Relaxed structures: BaFCl

One point defect at a time was put into BaFCl: F vacancy; Cl vacancy; Ba vacancy. The perfect cell has 24 atoms. Its lattice was held, and the atoms relaxed.

BaFCl (P4/nmm), relaxed in r2SCAN (VASP):
{"group": "P4/nmm", "origin": 2, "cell": {"a": 4.4, "c": 7.23}, "sites": [["Ba", "2c", 0.25, 0.25, 0.2042], ["Cl", "2c", 0.25, 0.25, 0.6494], ["F", "2a", 0.25, 0.75, 0]]}

A neutral F vacancy in BaFCl (P4/nmm), 24-atom cell, spin-polarized, relaxed in r2SCAN (VASP):
{"group": "I-4m2", "cell": {"a": 8.801, "c": 14.459}, "sites": [["Ba", "8i", 0, 0.25, 0.3978], ["Ba", "8i", 0, 0.2524, 0.8972], ["Cl", "8i", 0, 0.248, 0.1743], ["Cl", "8i", 0, 0.2487, 0.675], ["F", "2b", 0, 0, 0.5], ["F", "4f", 0, 0.5, 0.0005], ["F", "8g", 0.2499, 0.2499, 0]]}

A neutral F vacancy in BaFCl (P4/nmm), 24-atom cell, spin-polarized, relaxed in PBE (GPAW):
{"group": "I-4m2", "cell": {"a": 8.886, "c": 14.698}, "sites": [["Ba", "8i", 0, 0.2502, 0.3976], ["Ba", "8i", 0, 0.2528, 0.8964], ["Cl", "8i", 0, 0.2479, 0.1754], ["Cl", "8i", 0, 0.2483, 0.6763], ["F", "2b", 0, 0, 0.5], ["F", "4f", 0, 0.5, 0.0004], ["F", "8g", 0.2492, 0.2492, 0]]}

A neutral Cl vacancy in BaFCl (P4/nmm), 24-atom cell, spin-polarized, relaxed in r2SCAN (VASP):
{"group": "I4mm", "cell": {"a": 8.801, "c": 14.459}, "sites": [["Ba", "2a", 0, 0, 0.1036], ["Ba", "2a", 0, 0, 0.6024], ["Ba", "4b", 0, 0.5, 0.1019], ["Ba", "8c", 0.25, 0.25, 0.8978], ["Cl", "2a", 0, 0, 0.8246], ["Cl", "4b", 0, 0.5, 0.3248], ["Cl", "8c", 0.2496, 0.2496, 0.1755], ["F", "8d", 0, 0.249, 0.4995], ["F", "8d", 0, 0.2502, 0.0004]]}

A neutral Cl vacancy in BaFCl (P4/nmm), 24-atom cell, spin-polarized, relaxed in PBE (GPAW):
{"group": "I4mm", "cell": {"a": 8.886, "c": 14.698}, "sites": [["Ba", "2a", 0, 0, 0.1038], ["Ba", "2a", 0, 0, 0.6021], ["Ba", "4b", 0, 0.5, 0.1023], ["Ba", "8c", 0.2496, 0.2496, 0.8973], ["Cl", "2a", 0, 0, 0.8227], ["Cl", "4b", 0, 0.5, 0.3233], ["Cl", "8c", 0.2489, 0.2489, 0.1772], ["F", "8d", 0, 0.2488, 0.4991], ["F", "8d", 0, 0.2504, 0.0005]]}

A neutral Ba vacancy in BaFCl (P4/nmm), 24-atom cell, spin-polarized, relaxed in r2SCAN (VASP):
{"group": "I4mm", "cell": {"a": 8.801, "c": 14.459}, "sites": [["Ba", "2a", 0, 0, 0.1511], ["Ba", "4b", 0, 0.5, 0.1481], ["Ba", "8c", 0.2463, 0.2463, 0.8459], ["Cl", "2a", 0, 0, 0.4279], ["Cl", "2a", 0, 0, 0.9365], ["Cl", "4b", 0, 0.5, 0.4282], ["Cl", "8c", 0.24, 0.24, 0.0684], ["F", "8d", 0, 0.2456, 0.2498], ["F", "8d", 0, 0.2731, 0.7569]]}

A neutral Ba vacancy in BaFCl (P4/nmm), 24-atom cell, spin-polarized, relaxed in PBE (GPAW):
{"group": "I4mm", "cell": {"a": 8.886, "c": 14.698}, "sites": [["Ba", "2a", 0, 0, 0.1495], ["Ba", "4b", 0, 0.5, 0.1487], ["Ba", "8c", 0.2473, 0.2473, 0.8461], ["Cl", "2a", 0, 0, 0.4275], ["Cl", "2a", 0, 0, 0.9356], ["Cl", "4b", 0, 0.5, 0.4317], ["Cl", "8c", 0.2385, 0.2385, 0.0658], ["F", "8d", 0, 0.2455, 0.249], ["F", "8d", 0, 0.2752, 0.7588]]}
